Relaxed structures: Sc6CuTeSe

The Se and Te atoms of Sc6CuTeSe were arranged in different patterns on the sites that they share. All patterns used one cell of 18 atoms with 4 of these sites, and the atoms and the lattice relaxed.

Sc6CuTeSe (P-6), relaxed in r2SCAN+SOC:
{"group": "P-6", "cell": {"a": 7.641, "c": 3.718}, "sites": [["Cu", "1a", 0, 0, 0], ["Sc", "3j", 0.4058, 0.3926, 0], ["Sc", "3k", 0.2487, 0.0036, 0.5], ["Se", "1f", "2/3", "1/3", 0.5], ["Te", "1d", "1/3", "2/3", 0.5]]}

Sc6CuTeSe (P-62c), relaxed in PBEsol:
{"group": "P-62c", "cell": {"a": 7.576, "c": 7.309}, "sites": [["Cu", "2a", 0, 0, 0], ["Sc", "6g", 0, 0.6, 0], ["Sc", "6h", 0.007, 0.2528, 0.75], ["Se", "2d", "1/3", "2/3", 0.75], ["Te", "2c", "1/3", "2/3", 0.25]]}

Sc6CuTeSe (P-62c), relaxed in r2SCAN+SOC:
{"group": "P-62c", "cell": {"a": 7.64, "c": 7.451}, "sites": [["Cu", "2a", 0, 0, 0], ["Sc", "6g", 0, 0.6021, 0], ["Sc", "6h", 0.0065, 0.2507, 0.75], ["Se", "2d", "1/3", "2/3", 0.75], ["Te", "2c", "1/3", "2/3", 0.25]]}

Sc6CuTeSe (P-62m), relaxed in PBEsol:
{"group": "P-62m", "cell": {"a": 7.573, "c": 7.307}, "sites": [["Cu", "2e", 0, 0, 0.246], ["Sc", "3f", 0, 0.2523, 0], ["Sc", "3g", 0, 0.245, 0.5], ["Sc", "6i", 0, 0.5992, 0.2391], ["Se", "2c", "1/3", "2/3", 0], ["Te", "2d", "1/3", "2/3", 0.5]]}

Sc6CuTeSe (P-62m), relaxed in r2SCAN+SOC:
{"group": "P-62m", "cell": {"a": 7.638, "c": 7.448}, "sites": [["Cu", "2e", 0, 0, 0.2481], ["Sc", "3f", 0, 0.2491, 0], ["Sc", "3g", 0, 0.2443, 0.5], ["Sc", "6i", 0, 0.6012, 0.2392], ["Se", "2c", "1/3", "2/3", 0], ["Te", "2d", "1/3", "2/3", 0.5]]}
